Relaxed structures: CaScZnGa

Films of CaScZnGa with (110) faces were cut to different thicknesses. Each has the bulk's composition, and bare surfaces. The in-plane lattice was held at the bulk's, and all atoms relaxed.

CaScZnGa (F-43m), relaxed in PBEsol:
{"group": "F-43m", "cell": {"a": 6.892}, "sites": [["Ca", "4a", 0, 0, 0], ["Ga", "4d", 0.25, 0.25, 0.75], ["Sc", "4b", 0, 0, 0.5], ["Zn", "4c", 0.25, 0.25, 0.25]]}

The (110) surface of CaScZnGa (F-43m), 4.9 Å film, relaxed in r2SCAN:
8
Lattice="6.9571 0 0 0 4.9194 0 0 0 15.4367" pbc="T T F"
Ca 3.425 2.46 5.895
Ga 1.306 0 6.615
Zn 5.663 0 6.569
Sc 0.042 2.46 7.194
Sc 3.521 0 8.243
Ga 4.784 2.46 8.822
Zn 2.184 2.46 8.868
Ca 6.903 0 9.541

The (110) surface of CaScZnGa (F-43m), 4.9 Å film, relaxed in PBEsol:
8
Lattice="6.8915 0 0 0 4.873 0 0 0 15.4367" pbc="T T F"
Ca 3.404 2.437 5.925
Ga 1.308 0 6.627
Zn 5.594 0 6.608
Sc 0.031 2.437 7.163
Sc 3.477 0 8.274
Zn 2.148 2.437 8.829
Ga 4.754 2.437 8.81
Ca 6.849 0 9.512

The (110) surface of CaScZnGa (F-43m), 7.3 Å film, relaxed in r2SCAN:
12
Lattice="6.9571 0 0 0 4.9194 0 0 0 17.8734" pbc="T T F"
Ca 3.443 2.46 6.111
Ga 1.519 0 6.425
Zn 5.421 0 6.528
Sc 0.051 2.46 6.752
Ca 0.008 0 8.937
Sc 3.454 0 8.937
Zn 1.977 2.46 8.937
Ga 5.001 2.46 8.937
Sc 0.051 2.46 11.121
Zn 5.421 0 11.345
Ga 1.519 0 11.448
Ca 3.443 2.46 11.762

The (110) surface of CaScZnGa (F-43m), 7.3 Å film, relaxed in PBEsol:
12
Lattice="6.8915 0 0 0 4.873 0 0 0 17.8734" pbc="T T F"
Ca 3.416 2.437 6.144
Ga 1.541 0 6.471
Zn 5.326 0 6.589
Sc 0.042 2.437 6.766
Ca 0.018 0 8.937
Sc 3.427 0 8.937
Zn 1.952 2.437 8.937
Ga 4.965 2.437 8.937
Sc 0.042 2.437 11.107
Zn 5.326 0 11.285
Ga 1.541 0 11.402
Ca 3.416 2.437 11.729

The (110) surface of CaScZnGa (F-43m), 9.7 Å film, relaxed in r2SCAN:
16
Lattice="6.9571 0 0 0 4.9194 0 0 0 20.3101" pbc="T T F"
Ca 3.452 2.46 5.889
Ga 1.45 0 6.496
Zn 5.511 0 6.571
Sc 0.021 2.46 6.568
Zn 1.929 2.46 8.571
Ga 5.054 2.46 8.621
Sc 3.47 0 8.698
Ca 6.941 0 9.167
Ca 3.463 2.46 11.143
Sc 6.949 2.46 11.612
Ga 1.576 0 11.689
Zn 5.408 0 11.739
Sc 3.499 0 13.742
Zn 2.032 2.46 13.739
Ga 4.928 2.46 13.814
Ca 6.931 0 14.421

The (110) surface of CaScZnGa (F-43m), 9.7 Å film, relaxed in PBEsol:
16
Lattice="6.8915 0 0 0 4.873 0 0 0 20.3101" pbc="T T F"
Ca 3.422 2.437 6.006
Ga 1.467 0 6.551
Sc 0.023 2.437 6.578
Zn 5.421 0 6.655
Zn 1.856 2.437 8.639
Ga 5.058 2.437 8.678
Sc 3.435 0 8.802
Ca 6.884 0 9.165
Ca 3.438 2.437 11.145
Sc 6.881 2.437 11.508
Ga 1.612 0 11.632
Zn 5.301 0 11.671
Sc 3.468 0 13.732
Zn 1.976 2.437 13.655
Ga 4.913 2.437 13.759
Ca 6.867 0 14.304

The (110) surface of CaScZnGa (F-43m), 12.2 Å film, relaxed in r2SCAN:
20
Lattice="6.9571 0 0 0 4.9194 0 0 0 22.7468" pbc="T T F"
Ca 3.456 2.46 6.038
Ga 1.429 0 6.507
Zn 5.551 0 6.584
Sc 0.045 2.46 6.756
Sc 3.459 0 8.654
Zn 1.912 2.46 8.836
Ga 5.054 2.46 8.811
Ca 6.944 0 9.197
Ga 1.978 0 11.373
Zn 4.927 0 11.373
Sc 0.005 2.46 11.373
Ca 3.48 2.46 11.373
Ca 6.944 0 13.55
Zn 1.912 2.46 13.911
Ga 5.054 2.46 13.936
Sc 3.459 0 14.093
Sc 0.045 2.46 15.991
Ga 1.429 0 16.24
Zn 5.551 0 16.163
Ca 3.456 2.46 16.709

The (110) surface of CaScZnGa (F-43m), 12.2 Å film, relaxed in PBEsol:
20
Lattice="6.8915 0 0 0 4.873 0 0 0 22.7468" pbc="T T F"
Ca 3.428 2.437 6.108
Ga 1.438 0 6.558
Zn 5.471 0 6.648
Sc 0.04 2.437 6.781
Sc 3.427 0 8.701
Ga 5.022 2.437 8.843
Zn 1.881 2.437 8.861
Ca 6.882 0 9.209
Ga 1.95 0 11.373
Zn 4.895 0 11.373
Sc 0 2.437 11.373
Ca 3.444 2.437 11.373
Ca 6.882 0 13.537
Zn 1.881 2.437 13.886
Ga 5.022 2.437 13.904
Sc 3.427 0 14.046
Sc 0.04 2.437 15.966
Zn 5.471 0 16.099
Ga 1.438 0 16.189
Ca 3.428 2.437 16.639
